Relaxed structures: SnSi7Ge8

In SnSi7Ge8, one Si atom in 14 (site 4 of 5) was replaced by Al or Pb. All runs used one cell of 32 atoms, in which the atoms and the lattice relaxed.

SnSi7Ge8 (Pmm2), relaxed in SCAN (VASP):
{"group": "Pmm2", "cell": {"a": 3.972, "b": 7.95, "c": 11.221}, "sites": [["Ge", "1c", 0.5, 0, 0.3704], ["Ge", "1c", 0.5, 0, 0.874], ["Ge", "1d", 0.5, 0.5, 0.3743], ["Ge", "1d", 0.5, 0.5, 0.8944], ["Ge", "2g", 0, 0.236, 0.616], ["Ge", "2g", 0, 0.2469, 0.1278], ["Si", "1a", 0, 0, 0.2504], ["Si", "1a", 0, 0, 0.7483], ["Si", "1b", 0, 0.5, 0.2497], ["Si", "2h", 0.5, 0.2448, 0.0055], ["Si", "2h", 0.5, 0.2456, 0.4947], ["Sn", "1b", 0, 0.5, 0.7506]]}

Al substituting for Si (site 4 of 5) in SnSi7Ge8 (Pmm2), 1 in 14, relaxed in r2SCAN (VASP):
32
Lattice="7.95 0 0 0 7.8923 0 -3.975 0 11.3418" pbc="T T T"
Si -0.027 1.925 0.075
Si 4.002 1.925 0.075
Si -0.027 5.967 0.075
Si 4.002 5.967 0.075
Ge 1.988 1.947 1.421
Ge 1.988 5.946 1.421
Ge 5.963 1.977 1.484
Ge 5.963 5.915 1.484
Si 1.988 0 2.819
Si 5.963 0 2.847
Si 1.988 3.946 2.791
Si 5.963 3.946 2.882
Ge 0.011 0 4.187
Ge 3.964 0 4.187
Ge 0.034 3.946 4.226
Ge 3.941 3.946 4.226
Si 0.019 1.947 5.599
Si 3.956 1.947 5.599
Si 0.019 5.945 5.599
Si 3.956 5.945 5.599
Ge -1.988 1.845 6.904
Ge -1.988 6.048 6.904
Ge 1.988 1.843 7.003
Ge 1.988 6.05 7.003
Si 1.988 0 8.539
Sn -1.988 3.946 8.489
Sn 1.988 3.946 8.501
Al -1.988 0 8.575
Ge 0.038 0 9.952
Ge 3.937 0 9.952
Ge 0.001 3.946 10.147
Ge 3.974 3.946 10.147

Al substituting for Si (site 4 of 5) in SnSi7Ge8 (Pmm2), 1 in 14, relaxed in PBEsol (GPAW):
32
Lattice="7.9684 0 0 0 7.9034 0 -3.9842 0 11.3553" pbc="T T T"
Si 4.013 1.928 0.075
Si 7.94 1.928 0.075
Si 4.013 5.975 0.075
Si 7.94 5.975 0.075
Ge 1.992 1.949 1.418
Ge 1.992 5.954 1.418
Ge 5.976 1.984 1.488
Ge 5.976 5.92 1.488
Si 1.992 0 2.822
Si 1.992 3.952 2.789
Si 5.976 0 2.852
Si 5.976 3.952 2.893
Ge 0.012 0 4.193
Ge 3.973 0 4.193
Ge 0.038 3.952 4.23
Ge 3.946 3.952 4.23
Si 0.021 1.952 5.607
Si 3.963 1.952 5.607
Si 0.021 5.951 5.607
Si 3.963 5.951 5.607
Ge -1.992 1.847 6.914
Ge -1.992 6.056 6.914
Ge 1.992 1.848 7.016
Ge 1.992 6.056 7.016
Sn -1.992 3.952 8.494
Sn 1.992 3.952 8.512
Al -1.992 0 8.59
Si 1.992 0 8.552
Ge 0.04 0 9.964
Ge 3.944 0 9.964
Ge -0.001 3.952 10.15
Ge 3.986 3.952 10.15

Al substituting for Si (site 4 of 5) in SnSi7Ge8 (Pmm2), 1 in 14, relaxed in SCAN (VASP):
32
Lattice="7.9538 0 0 0 7.8946 0 -3.9769 0 11.3476" pbc="T T T"
Si 4.005 1.924 0.076
Si 7.926 1.924 0.076
Si 4.005 5.971 0.076
Si 7.926 5.971 0.076
Ge 1.988 1.947 1.421
Ge 1.988 5.948 1.421
Ge 5.965 1.976 1.485
Ge 5.965 5.919 1.485
Si 1.988 0 2.821
Si 1.988 3.947 2.79
Si 5.965 0 2.852
Si 5.965 3.947 2.88
Ge 0.011 0 4.191
Ge 3.966 0 4.191
Ge 0.033 3.947 4.225
Ge 3.944 3.947 4.225
Si 0.016 1.951 5.602
Si 3.961 1.951 5.602
Si 0.016 5.944 5.602
Si 3.961 5.944 5.602
Ge -1.988 1.844 6.91
Ge -1.988 6.051 6.91
Ge 1.988 1.843 7.004
Ge 1.988 6.051 7.004
Si 1.988 0 8.541
Sn -1.988 3.947 8.496
Sn 1.988 3.947 8.504
Al -1.988 0 8.581
Ge 0.038 0 9.955
Ge 3.939 0 9.955
Ge 0.003 3.947 10.155
Ge 3.974 3.947 10.155

Pb substituting for Si (site 4 of 5) in SnSi7Ge8 (Pmm2), 1 in 14, relaxed in r2SCAN (VASP):
32
Lattice="8.0004 0 0 0 7.9984 0 -4.0002 0 11.3212" pbc="T T T"
Si 4.036 1.983 0.099
Si 7.964 1.983 0.099
Si 4.036 6.015 0.099
Si 7.964 6.015 0.099
Ge 2 1.963 1.42
Ge 2 6.035 1.42
Ge 6 2.015 1.511
Ge 6 5.983 1.511
Si 2 0 2.821
Si 6 0 2.843
Si 2 3.999 2.755
Si 6 3.999 2.902
Ge 0.007 0 4.186
Ge 3.993 0 4.186
Ge 0.059 3.999 4.202
Ge 3.942 3.999 4.202
Si 0.037 1.985 5.562
Si 3.964 1.985 5.562
Si 0.037 6.014 5.562
Si 3.964 6.014 5.562
Ge -2 2.036 6.826
Ge -2 5.963 6.826
Ge 2 1.886 6.988
Ge 2 6.112 6.988
Pb -2 0 8.489
Si 2 0 8.49
Sn -2 3.999 8.494
Sn 2 3.999 8.496
Ge 0.157 0 10.03
Ge 3.843 0 10.03
Ge 0.006 3.999 10.119
Ge 3.994 3.999 10.119

Pb substituting for Si (site 4 of 5) in SnSi7Ge8 (Pmm2), 1 in 14, relaxed in PBEsol (GPAW):
32
Lattice="8.014 0 0 0 8.0146 0 -4.007 0 11.317" pbc="T T T"
Si 4.043 1.988 0.097
Si 7.978 1.988 0.097
Si 4.043 6.027 0.097
Si 7.978 6.027 0.097
Ge 2.003 1.966 1.417
Ge 2.003 6.048 1.417
Ge 6.01 2.022 1.51
Ge 6.01 5.992 1.51
Si 2.004 4.007 2.748
Si 2.003 0 2.822
Si 6.01 0 2.839
Si 6.01 4.007 2.908
Ge 0.006 0 4.186
Ge 4.001 0 4.186
Ge 0.062 4.007 4.202
Ge 3.945 4.007 4.202
Si 0.039 1.989 5.561
Si 3.968 1.989 5.561
Si 0.039 6.025 5.561
Si 3.968 6.025 5.561
Ge -2.003 2.039 6.83
Ge -2.003 5.975 6.83
Ge 2.003 1.892 6.989
Ge 2.003 6.123 6.989
Pb -2.003 0 8.486
Si 2.004 0 8.488
Sn -2.003 4.007 8.489
Sn 2.003 4.007 8.491
Ge 0.153 0 10.024
Ge 3.854 0 10.024
Ge 0.005 4.007 10.107
Ge 4.002 4.007 10.107

Pb substituting for Si (site 4 of 5) in SnSi7Ge8 (Pmm2), 1 in 14, relaxed in SCAN (VASP):
32
Lattice="8.0024 0 0 0 8.0009 0 -4.0012 0 11.3219" pbc="T T T"
Si -0.034 1.984 0.099
Si 4.036 1.984 0.099
Si -0.034 6.017 0.099
Si 4.036 6.017 0.099
Ge 2.001 1.966 1.42
Ge 2.001 6.035 1.42
Ge 6.002 2.017 1.511
Ge 6.002 5.984 1.511
Si 2.001 0 2.817
Si 6.002 0 2.841
Si 2.001 4 2.759
Si 6.002 4 2.907
Ge 0.008 0 4.184
Ge 3.994 0 4.184
Ge 0.059 4 4.206
Ge 3.942 4 4.206
Si 0.038 1.982 5.562
Si 3.963 1.982 5.562
Si 0.038 6.019 5.562
Si 3.963 6.019 5.562
Ge -2.001 2.034 6.825
Ge -2.001 5.967 6.825
Ge 2.001 1.884 6.989
Ge 2.001 6.117 6.989
Pb -2.001 0 8.491
Si 2.001 0 8.493
Sn -2.001 4 8.492
Sn 2.001 4 8.495
Ge 0.156 0 10.032
Ge 3.845 0 10.032
Ge 0.006 4 10.117
Ge 3.995 4 10.117
